Relaxed structures from a DFT study of Gd on Y's site in Y2O3 (Ia-3)

They can include metastable forms and reference structures, such as a clean host or a free molecule. Learned potentials proposed many of the starting structures, and made any amorphous part.

A periodic cell (GdO48Y31), relaxed in r2SCAN:
80
Lattice="0 0 -10.6087 0 10.6087 0 10.6087 0 0" pbc="T T T"
O 3.808 1.377 -9.566
O 6.793 3.928 -9.568
O 1.492 6.678 -9.566
O 9.099 9.222 -9.55
O 9.547 1.506 -9.225
O 1.041 3.807 -9.234
O 6.344 6.794 -9.233
O 4.265 9.113 -9.232
O 6.676 1.044 -9.117
O 3.925 4.261 -9.12
O 9.227 6.343 -9.119
O 1.386 9.547 -9.103
Y 5.301 2.653 -8.304
Y 10.603 7.95 -8.298
Y 8.293 0.002 -7.953
Y 2.306 5.301 -7.959
Y 7.608 5.303 -7.958
Y 3 10.605 -7.956
Y 10.605 2.654 -7.611
Y 5.306 7.955 -7.613
O 1.377 1.043 -6.804
O 9.228 4.262 -6.798
O 3.925 6.346 -6.801
O 6.679 9.565 -6.797
O 4.261 1.492 -6.685
O 6.346 3.811 -6.684
O 1.042 6.794 -6.685
O 9.563 9.115 -6.68
O 1.49 3.926 -6.35
O 9.113 1.379 -6.346
O 6.797 6.681 -6.348
O 3.813 9.229 -6.349
Y -0.001 0.001 -5.308
Y 5.304 0 -5.305
Y 2.651 2.307 -5.31
Y 7.954 2.997 -5.305
Y 5.302 5.304 -5.307
Y 10.608 5.305 -5.306
Y 2.652 7.611 -5.309
Y 7.956 8.3 -5.305
O 6.794 1.38 -4.265
O 3.809 3.926 -4.265
O 9.114 6.682 -4.263
O 1.493 9.231 -4.269
O 1.044 1.494 -3.933
O 9.564 3.813 -3.93
O 4.26 6.798 -3.93
O 6.347 9.115 -3.928
O 3.926 1.044 -3.816
O 6.681 4.262 -3.813
O 1.379 6.347 -3.816
O 9.23 9.566 -3.81
Y 5.302 2.653 -3.001
Y 0.002 7.954 -3.002
Y 7.608 0.004 -2.658
Y 2.998 5.305 -2.656
Y 8.3 5.306 -2.653
Y 2.313 10.606 -2.66
Y 0.001 2.659 -2.317
Y 5.305 7.956 -2.311
O 9.221 1.061 -1.509
O 1.378 4.265 -1.496
O 6.681 6.347 -1.496
O 3.929 9.563 -1.496
O 6.34 1.494 -1.38
O 4.26 3.812 -1.382
O 9.564 6.802 -1.38
O 1.06 9.101 -1.389
O 1.506 1.386 -1.062
O 9.114 3.93 -1.046
O 3.812 6.681 -1.046
O 6.8 9.232 -1.048
Gd -0.001 0 -0.002
Y 7.948 2.315 -0.006
Y 2.655 2.998 -0.004
Y 5.304 5.304 -0.004
Y 10.608 5.304 -0.003
Y 7.953 7.61 0
Y 2.658 8.294 -0.001
Y 5.303 10.607 -0.002

A periodic cell (GdO48Y31, charge +2), relaxed in r2SCAN:
80
Lattice="0 0 -10.6087 0 10.6087 0 10.6087 0 0" pbc="T T T"
Y 0.015 5.293 -10.605
Y 7.935 7.638 -10.606
Y 2.967 8.071 -10.516
O 3.802 1.38 -9.587
O 6.789 3.94 -9.559
O 1.341 9.47 -9.645
O 1.537 6.653 -9.525
O 9.079 9.288 -9.532
O 9.445 1.61 -9.2
O 1.037 3.789 -9.23
O 6.311 6.804 -9.243
O 4.299 9.134 -9.167
O 6.655 1.056 -9.131
O 3.929 4.274 -9.138
O 9.227 6.371 -9.113
Y 5.299 2.673 -8.311
Y 10.566 7.914 -8.349
Y 7.602 5.31 -7.954
Y 8.261 0.029 -7.917
Y 3.075 0.054 -7.949
Y 2.318 5.28 -7.937
Y 10.592 2.667 -7.597
Y 5.321 7.938 -7.57
O 1.357 0.941 -6.891
O 9.221 4.269 -6.811
O 3.914 6.357 -6.785
O 6.678 9.569 -6.786
O 4.245 1.466 -6.717
O 6.343 3.807 -6.694
O 1.035 6.828 -6.693
O 9.599 9.115 -6.697
O 9.144 1.366 -6.301
O 1.478 3.898 -6.343
O 6.815 6.683 -6.34
O 3.774 9.247 -6.335
Y 2.65 2.301 -5.324
Y 7.955 3.001 -5.31
Y 5.305 5.298 -5.318
Y 10.607 5.305 -5.34
Y 2.647 7.62 -5.28
Y 7.968 8.313 -5.326
Y 0.01 10.594 -5.278
Y 5.305 10.597 -5.303
O 6.778 1.379 -4.291
O 3.81 3.898 -4.303
O 9.139 6.704 -4.261
O 1.073 1.498 -3.95
O 9.563 3.839 -3.955
O 6.352 9.114 -3.955
O 1.503 9.21 -4.016
O 4.256 6.783 -3.95
O 3.922 1.034 -3.805
O 6.687 4.272 -3.813
O 1.362 6.327 -3.825
O 9.241 9.546 -3.789
Y 5.312 2.663 -3.025
Y 10.541 7.863 -3.04
Y 7.584 0.01 -2.692
Y 3.004 5.263 -2.698
Y 8.298 5.303 -2.659
Y 2.396 0.073 -2.615
Y 0.005 2.713 -2.37
Y 5.343 7.93 -2.364
O 9.166 1.14 -1.582
O 1.378 4.282 -1.503
O 6.72 6.358 -1.499
O 3.909 9.476 -1.469
O 6.313 1.493 -1.399
O 4.26 3.778 -1.403
O 9.597 6.84 -1.362
O 1.447 1.398 -1.07
O 9.113 3.959 -1.053
O 3.895 6.589 -1.119
O 6.801 9.242 -1.07
O 1.102 9.084 -0.534
Y 5.32 0.011 -0.015
Gd 10.382 0.256 -0.01
Y 7.867 2.385 -0.036
Y 2.65 3.01 -0.01
Y 5.346 5.256 -0.038

A periodic cell (GdO48Y31, charge -2), relaxed in r2SCAN:
80
Lattice="0 0 -10.6087 0 10.6087 0 10.6087 0 0" pbc="T T T"
Y 7.964 7.633 -10.596
Y 2.671 8.289 -10.601
Gd 0.144 0.13 -10.476
Y 2.524 2.895 -10.443
O 3.992 1.404 -9.679
O 6.795 3.934 -9.574
O 1.504 6.685 -9.582
O 9.124 9.238 -9.519
O 9.443 1.536 -9.207
O 0.938 3.978 -9.202
O 6.336 6.807 -9.234
O 4.276 9.137 -9.245
O 6.699 1.024 -9.114
O 3.907 4.266 -9.107
O 9.215 6.363 -9.128
O 1.411 9.431 -9.069
Y 5.314 2.649 -8.328
Y 10.607 7.941 -8.285
Y 2.906 0.161 -8.094
Y 2.288 5.301 -7.957
Y 7.625 5.302 -7.961
Y 8.303 0.005 -7.946
Y 0.172 2.512 -7.711
Y 5.273 7.981 -7.615
O 9.23 4.282 -6.803
O 3.926 6.342 -6.795
O 6.686 9.554 -6.802
O 4.279 1.498 -6.711
O 6.356 3.81 -6.691
O 1.047 6.784 -6.671
O 9.566 9.094 -6.654
O 1.417 0.929 -6.626
O 9.151 1.361 -6.34
O 1.51 3.894 -6.339
O 6.791 6.681 -6.348
O 3.814 9.22 -6.324
Y 2.663 2.278 -5.304
Y 7.995 2.99 -5.344
Y 0.002 5.271 -5.329
Y 5.303 5.29 -5.315
Y 2.659 7.612 -5.304
Y 7.959 8.287 -5.303
Y 5.292 10.597 -5.337
Y 10.603 10.597 -5.265
O 6.818 1.371 -4.283
O 3.825 3.914 -4.26
O 9.126 6.674 -4.264
O 1.491 9.203 -4.244
O 1.039 1.493 -3.919
O 9.568 3.808 -3.934
O 4.271 6.777 -3.923
O 6.354 9.111 -3.932
O 3.949 1.033 -3.822
O 6.696 4.259 -3.828
O 1.386 6.322 -3.8
O 9.233 9.531 -3.781
Y 5.317 2.645 -2.994
Y 0.024 7.951 -2.972
Y 7.647 0.01 -2.655
Y 8.302 5.305 -2.659
Y 2.334 10.593 -2.665
Y 3.003 5.263 -2.622
Y 0.013 2.659 -2.317
Y 5.317 7.944 -2.318
O 9.251 1.085 -1.492
O 1.373 4.261 -1.47
O 6.686 6.339 -1.494
O 3.965 9.552 -1.511
O 6.377 1.477 -1.403
O 4.294 3.801 -1.387
O 9.544 6.826 -1.387
O 1.098 9.112 -1.367
O 1.548 1.399 -1.176
O 9.106 3.952 -1.053
O 6.836 9.218 -1.076
O 3.819 6.673 -1.049
Y 7.956 2.32 -0.012
Y -0.001 5.34 -0.015
Y 5.282 5.279 -0.007
Y 5.354 10.592 -0.01

A periodic cell (GdO48Y31, charge -1, atomic moments summing to 0.6 μB), relaxed in r2SCAN:
80
Lattice="0 0 -10.6087 0 10.6087 0 10.6087 0 0" pbc="T T T"
Y 7.955 7.625 -10.603
Y 2.657 8.293 -10.608
Gd 0.102 0.102 -10.508
Y 2.575 2.94 -10.524
O 3.919 1.389 -9.626
O 6.787 3.933 -9.574
O 1.489 6.684 -9.58
O 9.117 9.241 -9.541
O 9.463 1.533 -9.212
O 0.985 3.922 -9.222
O 6.333 6.801 -9.232
O 4.265 9.13 -9.241
O 6.683 1.03 -9.12
O 3.908 4.257 -9.102
O 9.212 6.355 -9.123
O 1.399 9.464 -9.077
Y 5.311 2.648 -8.318
Y 10.596 7.946 -8.293
Y 8.291 0.004 -7.953
Y 2.94 0.086 -8.034
Y 2.292 5.313 -7.963
Y 7.614 5.299 -7.96
Y 0.087 2.576 -7.671
Y 5.281 7.972 -7.616
O 9.242 4.255 -6.818
O 3.923 6.351 -6.798
O 6.674 9.563 -6.8
O 1.389 0.986 -6.69
O 4.256 1.508 -6.701
O 6.35 3.811 -6.688
O 1.037 6.79 -6.678
O 9.554 9.102 -6.668
O 1.507 3.91 -6.354
O 3.793 9.243 -6.355
O 9.129 1.37 -6.345
O 6.792 6.682 -6.35
Y 5.288 0 -5.326
Y 2.648 2.294 -5.298
Y 7.972 2.995 -5.328
Y -0.001 5.284 -5.322
Y 5.299 5.299 -5.311
Y 2.651 7.615 -5.311
Y 7.949 8.296 -5.301
Y 10.598 10.599 -5.285
O 6.8 1.379 -4.277
O 3.811 3.924 -4.26
O 9.119 6.678 -4.271
O 1.485 9.213 -4.258
O 1.031 1.491 -3.927
O 9.562 3.812 -3.936
O 4.261 6.793 -3.928
O 6.339 9.119 -3.933
O 3.932 1.038 -3.821
O 6.682 4.262 -3.819
O 1.378 6.333 -3.81
O 9.223 9.548 -3.792
Y 5.299 2.652 -2.996
Y 0.008 7.956 -2.986
Y 7.624 0.009 -2.655
Y 8.296 5.309 -2.66
Y 2.316 10.595 -2.665
Y 2.995 5.283 -2.637
Y 0.002 2.657 -2.32
Y 5.309 7.95 -2.314
O 9.239 1.069 -1.492
O 1.368 4.266 -1.482
O 6.677 6.339 -1.491
O 3.942 9.556 -1.508
O 6.353 1.487 -1.399
O 4.253 3.793 -1.368
O 9.546 6.819 -1.387
O 1.068 9.117 -1.371
O 1.531 1.399 -1.149
O 9.102 3.943 -1.055
O 6.817 9.224 -1.064
O 3.811 6.676 -1.047
Y 7.944 2.317 -0.015
Y 5.282 5.289 -0.002
Y 10.597 5.327 -0.012
Y 5.325 10.6 -0.013

A periodic cell (GdO48Y31), relaxed in r2SCAN:
80
Lattice="0 0 -10.6087 0 10.6087 0 10.6087 0 0" pbc="T T T"
O 3.826 1.384 -9.577
O 6.798 3.927 -9.567
O 1.49 6.679 -9.569
O 9.108 9.229 -9.567
O 9.564 1.492 -9.234
O 1.043 3.809 -9.233
O 6.349 6.794 -9.234
O 4.265 9.098 -9.245
O 6.681 1.043 -9.117
O 3.925 4.262 -9.119
O 9.23 6.345 -9.121
O 1.362 9.554 -9.131
Y 5.307 2.658 -8.303
Y 10.602 7.953 -8.305
Gd 2.994 0.001 -7.959
Y 8.3 -0.001 -7.959
Y 2.306 5.305 -7.959
Y 7.611 5.306 -7.959
Y 10.603 2.656 -7.613
Y 5.307 7.954 -7.614
O 1.363 1.056 -6.786
O 9.229 4.264 -6.799
O 3.925 6.347 -6.798
O 6.681 9.566 -6.801
O 4.266 1.51 -6.673
O 6.351 3.816 -6.685
O 1.043 6.8 -6.685
O 9.565 9.117 -6.683
O 9.108 1.38 -6.35
O 1.49 3.931 -6.349
O 6.797 6.683 -6.349
O 3.823 9.226 -6.34
Y 5.308 0.004 -5.302
Y 10.601 0.005 -5.302
Y 2.648 2.315 -5.3
Y 7.955 2.999 -5.305
Y 5.303 5.304 -5.307
Y 10.607 5.306 -5.306
Y 2.652 7.611 -5.305
Y 7.956 8.302 -5.308
O 6.798 1.381 -4.261
O 3.811 3.928 -4.26
O 9.113 6.683 -4.263
O 1.491 9.233 -4.267
O 1.042 1.494 -3.922
O 9.565 3.813 -3.928
O 4.26 6.796 -3.929
O 6.347 9.116 -3.929
O 3.925 1.045 -3.811
O 6.682 4.262 -3.813
O 1.377 6.348 -3.813
O 9.228 9.565 -3.813
Y 5.305 2.653 -2.998
Y 10.608 7.957 -3.002
Y 2.305 0 -2.654
Y 7.611 0.001 -2.656
Y 2.996 5.304 -2.654
Y 8.302 5.304 -2.653
Y 10.607 2.653 -2.307
Y 5.303 7.955 -2.312
O 9.227 1.045 -1.497
O 1.378 4.259 -1.495
O 6.681 6.347 -1.497
O 3.925 9.562 -1.498
O 6.347 1.491 -1.38
O 4.26 3.811 -1.381
O 9.565 6.797 -1.381
O 1.042 9.115 -1.386
O 6.799 9.229 -1.051
O 1.49 1.377 -1.041
O 9.114 3.926 -1.045
O 3.811 6.68 -1.048
Y 7.955 2.308 -0.003
Y 2.652 2.998 -0.004
Y -0.001 5.303 -0.003
Y 5.304 5.304 -0.003
Y 7.955 7.61 -0.004
Y 2.648 8.294 -0.009
Y 5.307 10.605 -0.005
Y 10.602 10.605 -0.007

A periodic cell (GdO48Y31, charge +2), relaxed in r2SCAN:
80
Lattice="0 0 -10.6087 0 10.6087 0 10.6087 0 0" pbc="T T T"
O 3.864 1.392 -9.597
O 6.796 3.93 -9.561
O 9.164 9.225 -9.561
O 1.485 6.822 -9.512
O 9.508 1.534 -9.268
O 1.044 3.856 -9.252
O 4.198 9.078 -9.262
O 6.354 6.804 -9.234
O 6.671 1.036 -9.112
O 3.927 4.275 -9.127
O 9.232 6.337 -9.1
O 1.053 10.105 -8.525
Y 5.321 2.684 -8.309
Y 10.52 7.892 -8.214
Gd 3.207 0 -7.956
Y 8.303 0 -7.956
Y 2.313 5.304 -7.956
Y 7.604 5.304 -7.956
Y 10.519 2.717 -7.698
Y 5.321 7.925 -7.603
O 1.051 0.502 -7.387
O 9.232 4.272 -6.812
O 3.927 6.334 -6.785
O 6.671 9.573 -6.8
O 6.354 3.805 -6.678
O 1.043 6.753 -6.66
O 4.199 1.532 -6.649
O 9.507 9.075 -6.644
O 1.485 3.786 -6.4
O 6.796 6.678 -6.351
O 9.164 1.384 -6.35
O 3.865 9.217 -6.314
Y 7.967 2.99 -5.302
Y 0.009 5.281 -5.285
Y 5.334 5.312 -5.3
Y 2.667 7.603 -5.289
Y 7.941 8.268 -5.289
Y 10.537 10.533 -5.256
Y 5.34 10.604 -5.264
Y 2.752 2.405 -5.195
O 6.824 1.376 -4.255
O 9.148 6.673 -4.255
O 3.84 3.944 -4.237
O 1.491 9.224 -4.233
O 1.07 1.486 -4.037
O 9.574 3.804 -3.932
O 4.276 6.793 -3.928
O 6.367 9.126 -3.923
O 3.957 1.07 -3.772
O 6.702 4.261 -3.81
O 1.393 6.338 -3.802
O 9.243 9.546 -3.792
Y 5.354 2.663 -2.964
Y 0.016 7.933 -2.97
Y 2.331 0.001 -2.652
Y 7.625 0 -2.651
Y 3.013 5.304 -2.652
Y 8.313 5.304 -2.651
Y 0.017 2.676 -2.333
Y 5.355 7.946 -2.339
O 9.243 1.063 -1.511
O 1.393 4.272 -1.5
O 6.702 6.347 -1.493
O 3.956 9.539 -1.532
O 6.366 1.483 -1.38
O 4.277 3.816 -1.375
O 9.575 6.805 -1.371
O 1.071 9.123 -1.267
O 1.49 1.385 -1.07
O 3.84 6.665 -1.067
O 9.148 3.935 -1.048
O 6.824 9.232 -1.047
Y 2.752 8.204 -0.108
Y 5.339 0.004 -0.039
Y 10.537 0.075 -0.048
Y 7.941 2.341 -0.014
Y 2.666 3.006 -0.014
Y 0.008 5.328 -0.018
Y 5.334 5.297 -0.003
Y 7.968 7.619 -0.001

A periodic cell (GdO48Y31, charge -2), relaxed in r2SCAN:
80
Lattice="0 0 -10.6087 0 10.6087 0 10.6087 0 0" pbc="T T T"
Y 0.111 0.113 -10.506
Y 2.525 2.91 -10.468
O 3.988 1.413 -9.7
O 6.788 3.932 -9.584
O 1.494 6.69 -9.591
O 9.119 9.245 -9.55
O 4.271 9.116 -9.27
O 9.459 1.518 -9.223
O 0.925 3.981 -9.209
O 6.33 6.806 -9.243
O 6.693 1.024 -9.123
O 3.9 4.275 -9.117
O 9.205 6.37 -9.138
O 1.385 9.449 -9.112
Y 5.307 2.653 -8.339
Y 10.6 7.949 -8.306
Gd 2.91 0.148 -8.094
Y 8.296 0.002 -7.961
Y 2.279 5.303 -7.965
Y 7.614 5.305 -7.972
Y 0.148 2.528 -7.709
Y 5.263 7.98 -7.624
O 9.221 4.288 -6.812
O 3.914 6.343 -6.802
O 6.677 9.554 -6.811
O 4.283 1.512 -6.706
O 6.349 3.815 -6.704
O 1.034 6.789 -6.683
O 9.556 9.097 -6.671
O 1.402 0.939 -6.628
O 9.132 1.357 -6.35
O 6.78 6.683 -6.356
O 1.501 3.901 -6.339
O 3.818 9.21 -6.313
Y 7.984 2.99 -5.355
Y 2.652 2.282 -5.307
Y 5.293 5.29 -5.325
Y 10.602 5.272 -5.336
Y 2.647 7.609 -5.308
Y 7.949 8.288 -5.313
Y 5.284 10.601 -5.341
Y 10.593 10.601 -5.274
O 6.813 1.372 -4.287
O 3.815 3.914 -4.268
O 9.113 6.673 -4.275
O 1.48 9.205 -4.249
O 1.028 1.493 -3.918
O 9.556 3.805 -3.94
O 4.261 6.775 -3.931
O 6.346 9.11 -3.943
O 3.936 1.033 -3.823
O 6.685 4.259 -3.838
O 1.373 6.325 -3.805
O 9.22 9.532 -3.795
Y 5.307 2.645 -3.002
Y 0.007 7.954 -2.983
Y 7.636 0.005 -2.662
Y 8.29 5.303 -2.67
Y 2.312 10.601 -2.664
Y 2.992 5.26 -2.633
Y 0.003 2.655 -2.319
Y 5.305 7.945 -2.33
O 9.245 1.066 -1.494
O 1.357 4.264 -1.484
O 6.674 6.34 -1.506
O 3.946 9.552 -1.523
O 6.373 1.478 -1.411
O 4.288 3.804 -1.396
O 9.533 6.821 -1.398
O 1.067 9.121 -1.375
O 1.517 1.391 -1.156
O 9.097 3.945 -1.062
O 3.807 6.673 -1.062
O 6.822 9.217 -1.087
Y 7.953 2.31 -0.014
Y 5.272 5.28 -0.015
Y 10.599 5.339 -0.023
Y 7.954 7.633 -0.002
Y 2.655 8.289 -0.011
Y 5.343 10.59 -0.021

A periodic cell (GdO48Y31, charge -1, atomic moments summing to 0.6 μB), relaxed in r2SCAN:
80
Lattice="0 0 -10.6087 0 10.6087 0 10.6087 0 0" pbc="T T T"
Y 0.086 0.085 -10.531
Y 2.571 2.938 -10.523
O 3.941 1.395 -9.649
O 6.792 3.928 -9.582
O 1.49 6.686 -9.588
O 9.122 9.242 -9.567
O 4.266 9.113 -9.26
O 9.489 1.514 -9.229
O 0.978 3.928 -9.227
O 6.336 6.796 -9.241
O 6.692 1.027 -9.127
O 3.909 4.256 -9.106
O 9.212 6.355 -9.133
O 1.376 9.473 -9.114
Y 5.319 2.65 -8.326
Y 10.595 7.946 -8.31
Gd 2.937 0.095 -8.051
Y 2.291 5.314 -7.968
Y 7.615 5.298 -7.969
Y 8.3 10.606 -7.965
Y 0.093 2.572 -7.677
Y 5.284 7.969 -7.625
O 9.243 4.254 -6.825
O 3.923 6.35 -6.805
O 6.675 9.562 -6.811
O 1.379 0.989 -6.676
O 4.264 1.524 -6.697
O 6.355 3.813 -6.696
O 1.036 6.793 -6.687
O 9.558 9.101 -6.679
O 9.126 1.367 -6.356
O 1.51 3.91 -6.358
O 6.791 6.68 -6.357
O 3.801 9.236 -6.355
Y 5.29 0.001 -5.333
Y 2.648 2.295 -5.295
Y 7.974 2.992 -5.336
Y 0.001 5.281 -5.33
Y 5.298 5.295 -5.319
Y 2.651 7.612 -5.315
Y 7.949 8.296 -5.312
Y 10.591 10.601 -5.283
O 6.803 1.376 -4.282
O 3.812 3.923 -4.263
O 9.117 6.674 -4.281
O 1.485 9.213 -4.263
O 1.031 1.49 -3.92
O 9.565 3.806 -3.942
O 4.261 6.787 -3.935
O 6.338 9.115 -3.942
O 3.931 1.035 -3.821
O 6.683 4.259 -3.828
O 1.378 6.331 -3.816
O 9.219 9.541 -3.799
Y 5.301 2.648 -3.002
Y 0.006 7.953 -2.995
Y 7.624 0.005 -2.663
Y 8.297 5.303 -2.669
Y 2.307 10.597 -2.665
Y 2.993 5.279 -2.642
Y 10.607 2.65 -2.316
Y 5.305 7.946 -2.322
O 9.244 1.048 -1.489
O 1.368 4.257 -1.489
O 6.675 6.334 -1.501
O 3.938 9.554 -1.518
O 6.36 1.484 -1.404
O 4.254 3.789 -1.375
O 9.543 6.814 -1.398
O 1.049 9.125 -1.378
O 1.515 1.386 -1.128
O 9.102 3.936 -1.059
O 3.808 6.672 -1.055
O 6.816 9.217 -1.077
Y 7.952 2.306 -0.017
Y 5.28 5.285 -0.009
Y 10.599 5.327 -0.022
Y 7.954 7.621 -0.004
Y 2.65 8.293 -0.015
Y 5.333 10.592 -0.022

A periodic cell (GdO96Y63), relaxed in r2SCAN:
160
Lattice="-10.6087 -10.6087 0 -10.6087 0 -10.6087 0 -10.6087 -10.6087" pbc="T T T"
O -12.107 -11.988 -20.174
O -14.871 -14.419 -19.839
O -17.291 -16.955 -19.725
Y -13.606 -15.912 -18.565
Y -12.917 -10.609 -18.565
Y -15.914 -13.26 -18.22
Y -10.613 -7.953 -18.22
O -17.291 -14.869 -17.406
O -14.536 -11.652 -17.406
O -9.244 -9.553 -17.392
O -16.951 -19.707 -17.279
O -14.867 -17.403 -17.29
O -11.652 -12.1 -17.291
O -19.726 -17.288 -16.956
O -14.42 -14.534 -16.957
O -12.107 -9.229 -16.957
Y -15.909 -21.214 -15.908
Y -13.259 -18.219 -15.912
Y -15.912 -15.911 -15.913
Y -18.566 -13.606 -15.913
Y -13.261 -12.915 -15.913
Y -10.615 -10.604 -15.908
Y -7.959 -8.294 -15.907
O -14.417 -19.837 -14.867
O -17.404 -17.288 -14.868
O -12.102 -14.535 -14.87
O -9.117 -11.985 -14.873
O -14.421 -9.23 -14.87
O -11.651 -17.406 -14.534
O -16.957 -14.419 -14.535
O -14.87 -12.102 -14.536
O -9.567 -9.114 -14.531
O -11.653 -6.797 -14.534
O -14.534 -16.955 -14.42
O -19.84 -14.869 -14.42
O -9.23 -14.869 -14.42
O -11.988 -11.653 -14.418
O -6.682 -9.563 -14.418
Y -15.912 -18.563 -13.605
Y -10.608 -13.26 -13.607
Y -18.221 -15.913 -13.261
Y -12.914 -15.913 -13.261
Y -13.607 -10.608 -13.262
Y -8.303 -10.608 -13.261
Y -2.998 -10.609 -13.26
Y -12.917 -5.304 -13.261
Y -10.608 -18.565 -12.915
Y -15.912 -13.262 -12.916
Y -5.305 -13.26 -12.915
Y -10.61 -7.956 -12.914
O -11.988 -20.173 -12.103
O -9.23 -16.956 -12.102
O -14.534 -14.871 -12.102
O -17.291 -11.654 -12.104
O -6.683 -11.652 -12.102
O -11.987 -9.566 -12.102
O -9.231 -6.348 -12.102
O -11.65 -14.42 -11.987
O -20.176 -12.104 -11.99
O -9.566 -12.102 -11.987
O -14.869 -9.116 -11.988
O -4.261 -9.115 -11.986
O -6.348 -6.798 -11.987
O -11.653 -3.812 -11.988
O -12.102 -17.291 -11.652
O -17.404 -14.538 -11.654
O -6.798 -14.535 -11.652
O -14.417 -11.989 -11.654
O -3.812 -11.987 -11.652
O -9.116 -9.231 -11.652
O -12.104 -6.683 -11.652
Y -7.955 -18.22 -10.61
Y -10.608 -15.913 -10.609
Y -13.259 -13.607 -10.609
Y -18.568 -12.923 -10.616
Y -7.957 -12.915 -10.609
Y -15.909 -10.613 -10.612
Y -10.609 -10.609 -10.609
Y -5.305 -10.609 -10.609
Y -13.261 -8.302 -10.608
Y -2.652 -8.302 -10.609
Y -7.957 -7.611 -10.609
Y -10.61 -5.306 -10.61
Y -5.303 -5.306 -10.609
Y -13.262 -2.999 -10.61
O -9.116 -14.535 -9.565
O -12.102 -11.987 -9.565
O -17.391 -9.225 -9.575
O -6.798 -9.231 -9.565
O -14.418 -6.681 -9.566
O -3.811 -6.683 -9.565
O -9.118 -3.929 -9.566
O -9.565 -17.407 -9.23
O -14.868 -14.422 -9.232
O -16.952 -12.119 -9.243
O -6.348 -12.102 -9.231
O -11.652 -9.116 -9.23
O -1.043 -9.117 -9.231
O -9.566 -6.798 -9.231
O -11.986 -14.87 -9.115
O -9.231 -11.652 -9.115
O -14.535 -9.566 -9.115
O -3.927 -9.565 -9.116
O -6.683 -6.348 -9.116
O -11.989 -4.263 -9.118
O -9.245 -1.055 -9.129
Y -10.609 -13.261 -8.302
Y -15.909 -7.951 -8.301
Y -5.305 -7.957 -8.302
Y -10.614 -2.656 -8.302
Y -8.302 -15.912 -7.957
Gd -18.223 -10.608 -7.957
Y -12.915 -10.609 -7.956
Y -7.612 -10.608 -7.957
Y -8.302 -5.305 -7.956
Y -2.997 -5.305 -7.956
Y -10.609 -7.956 -7.611
Y -5.301 -2.655 -7.612
O -14.535 -11.652 -6.798
O -9.231 -9.565 -6.797
O -11.986 -6.347 -6.798
O -1.38 -6.346 -6.796
O -6.682 -4.262 -6.797
O -9.566 -14.419 -6.682
O -11.652 -12.102 -6.682
O -6.348 -9.115 -6.682
O -4.262 -6.798 -6.682
O -9.565 -3.811 -6.683
O -6.798 -11.986 -6.348
O -12.102 -9.23 -6.348
O -9.116 -6.682 -6.348
O -3.81 -3.927 -6.347
O -6.785 -1.383 -6.338
Y -13.261 -12.915 -5.305
Y -10.609 -10.608 -5.304
Y -5.305 -10.609 -5.304
Y -7.957 -8.302 -5.304
Y -2.654 -7.61 -5.303
Y -10.608 -5.304 -5.304
Y -5.304 -5.305 -5.304
Y -0.001 -5.303 -5.303
Y -7.956 -2.998 -5.303
O -9.116 -11.986 -4.261
O -6.798 -6.682 -4.261
O -1.495 -3.926 -4.261
O -9.566 -9.116 -3.926
O -6.347 -3.812 -3.926
O -4.26 -1.494 -3.925
O -11.987 -11.652 -3.811
O -6.683 -9.566 -3.811
O -3.927 -6.348 -3.81
Y -10.61 -13.261 -2.999
Y -5.305 -7.957 -2.998
Y -8.303 -10.608 -2.651
Y -7.611 -5.304 -2.652
O -3.927 -4.261 -1.494
O -6.347 -6.796 -1.379
O -9.117 -9.232 -1.039
Y -5.304 -5.304 0
Y -0.005 -0.004 -0.005
